Orthorhombic CsTmNiTe3 from first principles

The starting structure is that of CsErCdTe3 (Cmcm), with Er replaced by Tm, and Cd replaced by Ni.

VASP relaxed the atoms and the lattice in PBE, with PBE PAW potentials (Ni_pv, Te, Cs_sv, Tm_3), a 520 eV cutoff, Gaussian smearing of 0.05 eV and 5×5×2 k-points along the computed cell's own vectors. The spins are collinear and spin–orbit coupling is left out, so no moment has an orbital part. An atom's moment is the part within a sphere round it, so the atoms' moments needn't add up to the cell's. In a test, a search of spin orders like the one below ended with antiparallel spins for three in four known antiferromagnets, and with parallel ones for seven in eight ferromagnets.

Computing times, on virtual CPUs of a shared Intel Xeon server
Method | k-points | Work | Runs | Total CPU time
PBE (VASP) | 5×5×2 | 1 cell of 12 atoms, relaxed | 7 | 11 h
A total includes any relaxation, mostly from another method's geometry, and further runs for band edges, spin states, other properties or references, whose cells and meshes can differ.

The atoms moved far, or the cell changed much in shape, as it relaxed. So its bonds may not be those of the starting structure. The 4f electrons of Tm are frozen in the core, as in Tm³⁺, so no computed moment includes theirs. By Hund's rules the free ion has 7 μB, from spin and orbit together, and a crystal's field can lower that. The PBE formation energy is against the pure elements, each relaxed by the same method. It includes the fitted corrections of Wang et al. (2021) that the Materials Project uses: −0.422 eV for each Te. In a test on known compounds, such values lay typically 0.05 eV per atom from measured enthalpies, and over 0.18 in one case of ten. It doesn't show whether the crystal is stable against other compounds.

Net spin moment of the 12-atom cell, without the 4f electrons of Tm: PBE gives 0.00 μB
Formation energy: PBE gives −1.102 eV/atom
Volume: PBE gives 34.57 Å³ per atom

In PBE the state given has no atom with a moment of 0.1 μB or more, and no gap or one of under 0.1 eV. Its spins started with sizes of 3 μB on Ni. The crystal was first relaxed from a start with parallel spins, and two other patterns of signs were then tried at that geometry. The first state is the one given. The nearest other had no atom with a moment of 0.1 μB or more, with a net moment of 0.00 μB for this cell, and lay within 1 meV per atom of Ni of it, above or below. So small a difference leaves the true order open. The relaxation kept the symmetry of the atoms and their starting spins. Any distortions of under 0.02 Å were then averaged out.

The crystal is orthorhombic, Cmcm (No. 63), with a = 4.328 Å, b = 18.547 Å, c = 10.338 Å. These and the sites are of the conventional cell, and the computed one has 12 atoms.

Element | Site | Position | Spin moment in PBE, without the 4f electrons of Tm (μB)
Ni | 4c | 0, 0.4989, 1/4 | 0.00
Te | 8f | 0, 0.3959, 0.0888 | 0.00
Te | 4c | 0, 0.0804, 1/4 | 0.00
Cs | 4c | 0, 0.7477, 1/4 | 0.00
Tm | 4a | 0, 0, 0 | 0.00